Relaxed structures: Bi2RuFeO6

In Bi2RuFeO6, every Fe atom was replaced by Al or Ti. Each began in the structure of Bi2RuFeO6, and the atoms and the lattice relaxed within its symmetry.

Bi2RuFeO6 (Pmm2), spin-polarized, unstable to distortion according to a learned potential, relaxed in PBE (VASP) (doubtful):
{"group": "Pmm2", "cell": {"a": 3.807, "b": 7.653, "c": 4.792}, "sites": [["Bi", "2h", 0.5, 0.2339, 0.9545], ["Fe", "1a", 0, 0, 0.5051], ["O", "1a", 0, 0, 0.1192], ["O", "1b", 0, 0.5, 0.156], ["O", "1c", 0.5, 0, 0.6677], ["O", "1d", 0.5, 0.5, 0.6805], ["O", "2g", 0, 0.2505, 0.6665], ["Ru", "1b", 0, 0.5, 0.5455]]}

Bi2RuAlO6 (Pmm2), held on the lattice of Bi2RuFeO6, spin-polarized, relaxed in PBE (VASP):
{"group": "Pmm2", "cell": {"a": 3.807, "b": 7.653, "c": 4.791}, "sites": [["Al", "1a", 0, 0, 0.5223], ["Bi", "2h", 0.5, 0.2377, 0.9539], ["O", "1a", 0, 0, 0.1499], ["O", "1b", 0, 0.5, 0.1451], ["O", "1c", 0.5, 0, 0.6497], ["O", "1d", 0.5, 0.5, 0.6845], ["O", "2g", 0, 0.2328, 0.6526], ["Ru", "1b", 0, 0.5, 0.5515]]}
